Relaxed structures: Sc2TeS

One point defect at a time was put into Sc2TeS: S vacancy; Te vacancy; S-on-Te antisite. The perfect cell has 28 atoms. Its lattice was held, and the atoms relaxed.

A neutral S vacancy in Sc2TeS (R3m), 28-atom cell, relaxed in r2SCAN (VASP):
{"group": "R3", "cell": {"a": 10.092, "c": 20.198}, "sites": [["S", "9b", 0.0472, 0.2366, 0.554], ["S", "9b", 0.1407, 0.7113, 0.8872], ["Sc", "3a", 0, 0, 0.286], ["Sc", "3a", 0, 0, 0.4826], ["Sc", "9b", 0.044, 0.2377, 0.1496], ["Sc", "9b", 0.0473, 0.2374, 0.9506], ["Sc", "9b", 0.1421, 0.7124, 0.2867], ["Sc", "9b", 0.1433, 0.7143, 0.4824], ["Te", "3a", 0, 0, 0.7203], ["Te", "9b", 0.0469, 0.2388, 0.3824], ["Te", "9b", 0.1437, 0.7129, 0.7159]]}

A neutral S vacancy in Sc2TeS (R3m), 28-atom cell, relaxed in PBEsol (VASP):
{"group": "R3", "cell": {"a": 9.928, "c": 20.001}, "sites": [["S", "9b", 0.0477, 0.2376, 0.839], ["S", "9b", 0.1408, 0.7126, 0.1722], ["Sc", "3a", 0, 0, 0.5714], ["Sc", "3a", 0, 0, 0.7685], ["Sc", "9b", 0.0453, 0.2375, 0.4357], ["Sc", "9b", 0.0475, 0.2384, 0.237], ["Sc", "9b", 0.1423, 0.7147, 0.7679], ["Sc", "9b", 0.1425, 0.7127, 0.5722], ["Te", "3a", 0, 0, 0.0062], ["Te", "9b", 0.0468, 0.2385, 0.6685], ["Te", "9b", 0.1438, 0.7132, 0.002]]}

A neutral Te vacancy in Sc2TeS (R3m), 28-atom cell, relaxed in r2SCAN (VASP):
{"group": "R3", "cell": {"a": 10.092, "c": 20.198}, "sites": [["S", "3a", 0, 0, 0.7373], ["S", "9b", 0.0469, 0.2383, 0.4115], ["S", "9b", 0.1409, 0.7122, 0.7452], ["Sc", "3a", 0, 0, 0.1437], ["Sc", "3a", 0, 0, 0.3395], ["Sc", "9b", 0.0475, 0.2368, 0.0066], ["Sc", "9b", 0.0484, 0.2336, 0.8086], ["Sc", "9b", 0.141, 0.7149, 0.3406], ["Sc", "9b", 0.1445, 0.7127, 0.143], ["Te", "9b", 0.05, 0.2439, 0.2401], ["Te", "9b", 0.1432, 0.7192, 0.5735]]}

A neutral Te vacancy in Sc2TeS (R3m), 28-atom cell, relaxed in PBEsol (VASP):
{"group": "R3", "cell": {"a": 9.928, "c": 20.001}, "sites": [["S", "3a", 0, 0, 0.8802], ["S", "9b", 0.0471, 0.2379, 0.5538], ["S", "9b", 0.1413, 0.7127, 0.8873], ["Sc", "3a", 0, 0, 0.2865], ["Sc", "3a", 0, 0, 0.4827], ["Sc", "9b", 0.0473, 0.2369, 0.1499], ["Sc", "9b", 0.0482, 0.2339, 0.9515], ["Sc", "9b", 0.1414, 0.7149, 0.4834], ["Sc", "9b", 0.1429, 0.7131, 0.2858], ["Te", "9b", 0.0495, 0.2433, 0.3833], ["Te", "9b", 0.1432, 0.7185, 0.7168]]}

A neutral S-on-Te antisite in Sc2TeS (R3m), 28-atom cell, relaxed in r2SCAN (VASP):
{"group": "R3", "cell": {"a": 10.092, "c": 20.198}, "sites": [["S", "3a", 0, 0, 0.5688], ["S", "3a", 0, 0, 0.7421], ["S", "9b", 0.0492, 0.2392, 0.4104], ["S", "9b", 0.1353, 0.7092, 0.7455], ["Sc", "3a", 0, 0, 0.142], ["Sc", "3a", 0, 0, 0.3402], ["Sc", "9b", 0.0456, 0.236, 0.007], ["Sc", "9b", 0.0483, 0.2374, 0.8087], ["Sc", "9b", 0.1492, 0.7128, 0.3363], ["Sc", "9b", 0.1546, 0.7122, 0.1478], ["Te", "9b", 0.0467, 0.2391, 0.2402], ["Te", "9b", 0.1441, 0.7163, 0.5736]]}

A neutral S-on-Te antisite in Sc2TeS (R3m), 28-atom cell, relaxed in PBEsol (VASP):
{"group": "R3", "cell": {"a": 9.928, "c": 20.001}, "sites": [["S", "3a", 0, 0, 0.7133], ["S", "3a", 0, 0, 0.8847], ["S", "9b", 0.0497, 0.2395, 0.5525], ["S", "9b", 0.1354, 0.7097, 0.8875], ["Sc", "3a", 0, 0, 0.2848], ["Sc", "3a", 0, 0, 0.4832], ["Sc", "9b", 0.0461, 0.2364, 0.1503], ["Sc", "9b", 0.0482, 0.2373, 0.9516], ["Sc", "9b", 0.1493, 0.7128, 0.4792], ["Sc", "9b", 0.1542, 0.7126, 0.2904], ["Te", "9b", 0.0462, 0.2386, 0.3834], ["Te", "9b", 0.1442, 0.716, 0.7168]]}
